Relaxed structures: Nb2AlC

One point defect at a time was put into Nb2AlC: C vacancy; Nb vacancy. The perfect cell has 32 atoms. Its lattice was held, and the atoms relaxed.

A neutral C vacancy in Nb2AlC (P63/mmc), 32-atom cell, relaxed in r2SCAN:
{"group": "P-3m1", "cell": {"a": 6.206, "c": 13.95}, "sites": [["Al", "2d", "1/3", "2/3", 0.249], ["Al", "6i", 0.1671, 0.3342, 0.7498], ["C", "1b", 0, 0, 0.5], ["C", "3e", 0, 0.5, 0], ["C", "3f", 0, 0.5, 0.5], ["Nb", "2d", "1/3", "2/3", 0.5889], ["Nb", "2d", "1/3", "2/3", 0.9122], ["Nb", "6i", 0.1667, 0.3334, 0.4103], ["Nb", "6i", 0.1672, 0.3345, 0.09]]}

A neutral Nb vacancy in Nb2AlC (P63/mmc), 32-atom cell, relaxed in r2SCAN:
{"group": "P3m1", "cell": {"a": 6.206, "c": 13.95}, "sites": [["Al", "1a", 0, 0, 0.7505], ["Al", "1c", "2/3", "1/3", 0.2477], ["Al", "3d", 0.0059, 0.503, 0.7509], ["Al", "3d", 0.16, 0.32, 0.2477], ["C", "1b", "1/3", "2/3", 0.0022], ["C", "1b", "1/3", "2/3", 0.4999], ["C", "3d", 0.3346, 0.1673, 0.4997], ["C", "3d", 0.3382, 0.1691, 0.0021], ["Nb", "1a", 0, 0, 0.4108], ["Nb", "1c", "2/3", "1/3", 0.5908], ["Nb", "1c", "2/3", "1/3", 0.9063], ["Nb", "3d", 0.0005, 0.5003, 0.4103], ["Nb", "3d", 0.1644, 0.3289, 0.9146], ["Nb", "3d", 0.1665, 0.3331, 0.5892], ["Nb", "3d", 0.5025, 0.005, 0.0865]]}
